Relaxed structures: ZnS

One point defect at a time was put into ZnS: S vacancy; F interstitial. The perfect cell has 36 atoms. Its lattice was held, and the atoms relaxed.

A neutral S vacancy in ZnS (P63mc), 36-atom cell, relaxed in PBE (GPAW):
35
Lattice="0 6.6603 6.3057 -5.768 3.3301 -6.3057 -5.768 -3.3301 6.3057" pbc="T T T"
S -7.676 2.208 -3.936
S -5.737 5.566 -3.858
S -3.845 2.391 -3.813
S -5.809 1.074 -0.797
S -1.881 1.074 -0.797
S -9.613 1.175 -0.774
S -7.574 4.466 -0.751
S -5.709 7.798 -0.813
Zn -5.359 5.482 -0.24
Zn -7.702 2.26 0.072
Zn -3.845 1.757 0.157
S -5.708 5.558 2.226
S -1.982 5.558 2.226
S -9.613 5.57 2.337
S -5.783 -1.122 2.369
S -7.722 2.235 2.448
S -3.845 2.189 2.411
Zn -7.649 4.499 3.108
Zn -3.845 4.477 3.134
Zn -5.708 7.763 3.1
Zn -5.808 1.09 3.206
Zn -1.882 1.09 3.206
Zn -9.613 1.314 3.686
S -3.845 4.43 5.492
S -7.749 4.468 5.492
S -5.885 1.136 5.554
Zn -8.099 2.152 6.066
Zn -3.845 2.204 6.283
Zn -5.802 5.478 6.315
Zn -1.888 5.478 6.315
Zn -5.757 -1.07 6.378
Zn -9.613 5.645 6.39
Zn -5.809 1.169 9.414
Zn -7.75 4.433 9.405
Zn -3.845 4.446 9.467

A neutral F interstitial in ZnS (P63mc), 36-atom cell, relaxed in PBE (GPAW):
{"group": "R3m", "cell": {"a": 11.536, "c": 18.917}, "sites": [["F", "3a", 0, 0, 0.2035], ["S", "9b", 0.1051, 0.5525, 0.9579], ["S", "9b", 0.1096, 0.5548, 0.6196], ["S", "9b", 0.1099, 0.2197, 0.6189], ["S", "9b", 0.2171, 0.4342, 0.7819], ["S", "9b", 0.2191, 0.4382, 0.122], ["S", "9b", 0.2222, 0.4444, 0.4548], ["Zn", "9b", 0.1016, 0.2032, 0.1656], ["Zn", "9b", 0.1093, 0.2185, 0.494], ["Zn", "9b", 0.1102, 0.2205, 0.8289], ["Zn", "9b", 0.2192, 0.1096, 0.6638], ["Zn", "9b", 0.2201, 0.11, 0.331], ["Zn", "9b", 0.2211, 0.4421, 0.6592]]}
